Computed properties of MnRh2NiAl4 (Cmmm)

MnRh2NiAl4 was built from MnCo2NiAl4 (Pmmm; itself made from CoNiAl2 by substitution) by rearranging the Co and Ni atoms into a pattern of space group Cmmm, then replacing Co by Rh.

How was it computed?
PBEsol: plane-wave DFT (GPAW), gave the structure
SevenNet-l3i5: machine-learned potential, relaxed for itself

Computing times, on virtual CPUs of a shared server
Method | k-points | One run
PBEsol (GPAW) | 6×5×6 | 25 min on 8 CPUs
SevenNet-l3i5 | n/a | 1.1 s on 1 CPU
One run is the wall time to compute the 16-atom cell from scratch, at fixed geometry with those k-points, plus any analysis of its bands, orbitals and charges, which differs between methods.

The density of states is a broadened average over interpolated bands, and can be 20% or more from the value at the Fermi level itself. The formation energy's elemental references include antiferromagnetic fcc Mn. The spins were started parallel, and another order may lie lower.

Where are the atoms?
data_MnRh2NiAl4
_symmetry_space_group_name_H-M 'Cmmm'
_symmetry_Int_Tables_number 65
_cell_length_a 5.807
_cell_length_b 11.752
_cell_length_c 5.935
_cell_angle_alpha 90
_cell_angle_beta 90
_cell_angle_gamma 90
loop_
_atom_site_label
_atom_site_fract_x
_atom_site_fract_y
_atom_site_fract_z
Al1 0.2543 0.1259 0.2561
Mn1 0 0.2511 0.5
Rh1 0 0 0
Ni1 0 0.5 0
Rh2 0 0.2507 0
Rh3 0 0 0.5
Ni2 0 0.5 0.5

What does the calculation predict?
Formation energy (eV/atom): PBEsol gives −0.739, SevenNet-l3i5 gives −0.793
Spin moment per atom (μB): PBEsol gives 0.12
Volume per atom (Å³): PBEsol gives 12.66, SevenNet-l3i5 gives 13.23
Bulk modulus (GPa): SevenNet-l3i5 gives 156
Density of states within 0.4 eV of E_F (states/eV per atom): PBEsol gives 0.45

It has no band gap in PBEsol, and the states at the Fermi level are mainly Mn d and Rh d.

What is known of its stability?
At 0 K, SevenNet-l3i5 finds no imaginary vibration at the zone centre.